Computed properties of HfZrMg2 (P4mm)

This crystal was built from HfZrCd2 (P4mm; itself made from HfCd by substitution) by replacing Cd by Mg.

The geometry is from PBE (ABINIT, 26 Ha cutoff) under symmetry constraints. Values from the machine-learned potential PET-MAD-S 1.6 and LDA (GPAW) follow a separate relaxation.

Computing times, on virtual CPUs of a shared server
Method | k-points | One run
PBE (ABINIT) | 12×12×4 | 75 s on 6 CPUs
LDA (GPAW) | 12×12×4 | not given
PET-MAD-S 1.6 | n/a | under 1 s on 1 CPU
One run is the wall time to compute the 4-atom cell from scratch, at fixed geometry with those k-points, plus any analysis of its bands, orbitals and charges, which differs between methods.

The density of states is a broadened average over interpolated bands, and can be 20% or more from the value at the Fermi level itself. In a related crystal, the mean Fermi velocity still moved on a denser k-mesh. The Fermi velocity is from interpolated bands, which at times puts it 10 to 20% too low.

The crystal is tetragonal (P4mm). Its primitive cell in fractional coordinates:
a, b, c = 3.081, 3.081, 9.646 Å; α, β, γ = 90°, 90°, 90°
Zr 0 0 0.8869
Mg 0 0 0.3733
Mg 0.5 0.5 0.6249
Hf 0.5 0.5 0.1149

At 0 K, PBE in the program VASP finds no imaginary vibration at the zone centre.

Property | PBE | PET-MAD-S 1.6 | LDA
Formation energy (eV/atom) | −0.014 | 0.011 | −0.016
Volume per atom (Å³) | 22.90 | 22.67 | 21.26
Bulk modulus (GPa) | n/a | 53 | n/a
Density of states at E_F (states/eV per atom) | 0.63 | n/a | 0.61
Highest phonon at Γ (cm⁻¹) | n/a | 236 | n/a
Mean Fermi velocity (10⁵ m/s) | 4.0 | n/a | 4.2

It has no band gap in PBE, and the states at the Fermi level are mainly Zr d and Hf d. Local-orbital PBE in the program CP2K has no result, as it failed a test of convergence.